Monoclinic Hg2SSe from first principles

Hg2SSe was built from Cd2SSe (Pmc21; itself made from CdS by substitution) by replacing Cd by Hg, then rearranging the S and Se atoms into a pattern of space group Cc.

PBEsol: plane-wave DFT (VASP), gave the structure
PET-OMat-S+D3(BJ): machine-learned potential, relaxed for itself

Computing times, on virtual CPUs of a shared server
Method | k-points | One run
PBEsol (VASP) | 4×4×4 | 2.7 min on 4 CPUs
LAK (VASP) | 4×4×4 | 6.6 min on 8 CPUs
HSE06+D3(BJ) (VASP) | 2×2×2 | 8.3 min on 8 CPUs
PET-OMat-S+D3(BJ) | n/a | under 1 s on 1 CPU
One run is the wall time to compute the 16-atom cell from scratch, at fixed geometry with those k-points, plus any analysis of its bands, orbitals and charges, which differs between methods.

The formation energy's elemental references include the S8 molecule.

data_Hg2SSe
_symmetry_space_group_name_H-M 'Cc'
_symmetry_Int_Tables_number 9
_cell_length_a 8.513
_cell_length_b 14.732
_cell_length_c 8.149
_cell_angle_alpha 90
_cell_angle_beta 121.46
_cell_angle_gamma 90
loop_
_atom_site_label
_atom_site_fract_x
_atom_site_fract_y
_atom_site_fract_z
S1 0.3145 0.5413 0.3844
Se1 0.3111 0.0413 0.3717
S2 0.0589 0.209 0.8711
Se2 0.0663 0.292 0.3841
Hg1 0.1353 0.5391 0.0158
Hg2 0.1143 0.0448 0.9889
Hg3 0.3652 0.7071 0.4987
Hg4 0.3839 0.2093 0.5034

Property | Method and value
Formation energy (eV/atom) | PBEsol gives −0.178, PET-OMat-S+D3(BJ) gives −0.168
Volume per atom (Å³) | PBEsol gives 27.24, PET-OMat-S+D3(BJ) gives 27.72
Bulk modulus (GPa) | PET-OMat-S+D3(BJ) gives 50

It has no band gap in PBEsol.

A sample of this composition has been made, with a cell that fits F-43m (Voronin et al., 2001).

At 0 K, PET-OMat-S+D3(BJ) finds no imaginary vibration at the zone centre. In PBEsol another ordering, of space group Pmc21, lies 2 meV/atom lower.